Relaxed structures: GeSeTe

In GeSeTe, every Ge atom was replaced by Sn or Hf. Each began in the structure of GeSeTe, and the atoms and the lattice relaxed within its symmetry.

GeSeTe (P1), relaxed in rev-vdW-DF2 (VASP):
6
Lattice="3.906 -0.0144 -0.0809 0.0822 6.4793 0.011 1.6557 1.5318 6.9323" pbc="T T T"
Se 0.321 2.41 0.337
Te 1.958 5.416 1.349
Se 4.005 3.569 3.795
Te 1.532 7.204 4.412
Ge 2.029 4.639 4.971
Ge 5.474 1.56 6.842

SnSeTe (P1), relaxed in r2SCAN+D3(BJ) (VASP):
6
Lattice="4.0911 -0.0134 -0.0322 0.0868 6.8221 0.0204 1.83 1.6244 7.2972" pbc="T T T"
Se 0.261 2.537 0.359
Te 2.098 5.687 1.462
Se 4.189 3.799 4.019
Te 1.772 7.594 4.68
Sn 2.146 4.906 5.225
Sn 5.883 1.627 7.263

SnSeTe (P1), relaxed in rev-vdW-DF2 (VASP):
6
Lattice="4.1237 0.0034 -0.1279 0.1157 6.7705 -0.0162 1.6737 1.5809 7.0345" pbc="T T T"
Sn 3.933 0.073 -0.107
Se 0.441 2.557 0.449
Te 2.024 5.533 1.333
Se 4.234 3.672 3.771
Te 1.539 7.585 4.345
Sn 2.183 4.894 5

HfSeTe (C2), relaxed in r2SCAN+D3(BJ) (VASP):
{"group": "C2", "cell": {"a": 12.953, "b": 7.332, "c": 3.839, "beta": 107.24}, "sites": [["Hf", "4c", 0.1313, 0.1966, 0.1314], ["Se", "2a", 0, 0.9353, 0], ["Se", "2b", 0, 0.3627, 0.5], ["Te", "4c", 0.2192, 0.5765, 0.2191]]}

HfSeTe (started in C2), relaxed in rev-vdW-DF2 (VASP) (doubtful: it relaxed to a cell whose proportions differ from the given one's by over 8%):
{"group": "Imm2", "cell": {"a": 3.808, "b": 12.381, "c": 7.339}, "sites": [["Hf", "4d", 0, 0.1304, 0.0184], ["Se", "2a", 0, 0, 0.7528], ["Se", "2b", 0, 0.5, 0.688], ["Te", "4d", 0, 0.2167, 0.3996]]}

SnSeTe (P1), held on the lattice of GeSeTe, relaxed in r2SCAN+D3(BJ) (VASP):
6
Lattice="3.857 -0.0244 -0.022 0.0641 6.4745 -0.0168 1.7418 1.4949 7.2347" pbc="T T T"
Se 0.356 2.484 0.386
Te 1.883 5.35 1.498
Se 4.023 3.464 3.922
Te 1.558 7.218 4.544
Sn 2.118 4.628 5.18
Sn 5.474 1.498 7.193

SnSeTe (P1), held on the lattice of GeSeTe, relaxed in rev-vdW-DF2 (VASP):
6
Lattice="3.9022 -0.014 -0.0806 0.0826 6.4845 0.0086 1.6549 1.5307 6.9356" pbc="T T T"
Se 0.404 2.477 0.545
Te 1.842 5.249 1.413
Se 4.076 3.482 3.741
Te 1.502 7.304 4.184
Sn 2.167 4.727 5.02
Sn 5.317 1.572 6.806
